Crystal record: SrBi2ZrO6 (R3)

The starting structure is a calculated one from the Alexandria database (agm004953923).

r2SCAN: meta-GGA DFT (VASP), gave the structure
HSE06: hybrid DFT (VASP), relaxed for itself
PBEsol: plane-wave DFT (VASP), relaxed for itself
SevenNet-l3i5: machine-learned potential, relaxed for itself

Computing times, on virtual CPUs of a shared Intel Xeon server
Method | k-points | One run
r2SCAN (VASP) | 5×5×5 | not given
PBEsol (VASP) | 5×5×5 | not given
MS2 (GPAW) | 5×5×5 | 8.3 min on 4 CPUs
TASK (VASP) | 5×5×5 | not given
DD-RSH-CAM (VASP) | 3×3×3 | not given
HSE06 (VASP) | 3×3×3 | not given
SevenNet-l3i5 | n/a | under 1 s on 1 CPU
One run is the wall time to compute the 10-atom cell from scratch, at fixed geometry with those k-points, plus any analysis of its bands, orbitals and charges, which differs between methods. One run of DD-RSH-CAM (VASP) leaves out the run for its permittivity. Semilocal runs correct the energies, forces and stresses of HSE06 (VASP) for a coarse k-mesh, and a single run's time leaves them out.

Spin-orbit coupling is left out of the properties listed below, though the crystal holds Bi. The HSE06 k-mesh is coarse, which can put its gap about 0.05 eV off.

Property | Method and value
Band gap (eV) | r2SCAN gives 3.51, HSE06 gives 4.31, PBEsol gives 3.06
Formation energy (eV/atom) | r2SCAN gives −2.390, HSE06 gives −2.231, PBEsol gives −2.282, SevenNet-l3i5 gives −2.177
Volume per atom (Å³) | r2SCAN gives 15.83, HSE06 gives 16.10, PBEsol gives 15.54, SevenNet-l3i5 gives 16.27
Harmonic-mean electron mass (m_e) | r2SCAN gives 1.125, PBEsol gives 0.850

In r2SCAN the gap is indirect; the valence edge is mainly O p; the conduction edge is mainly Bi p and O p. TASK in the program GPAW has no result, as it didn't converge within the allowed steps.

At 0 K, r2SCAN finds it unstable against strain, though PBEsol finds no imaginary vibration at the zone centre.

data_SrBi2ZrO6
_symmetry_space_group_name_H-M 'R3'
_symmetry_Int_Tables_number 146
_cell_length_a 6.029
_cell_length_b 6.029
_cell_length_c 15.09
_cell_angle_alpha 90
_cell_angle_beta 90
_cell_angle_gamma 120
loop_
_atom_site_label
_atom_site_fract_x
_atom_site_fract_y
_atom_site_fract_z
O1 0.0627 0.327 0.1199
O2 0.3254 0.404 0.2805
Sr1 0 0 0.9977
Zr1 0 0 0.5095
Bi1 0 0 0.2203
Bi2 0 0 0.7195

Sr has 6 O at 2.42 to 2.59 Å; Zr has 6 O at 2.06 to 2.22 Å; Bi has 6 O at 2.23 to 2.61 Å.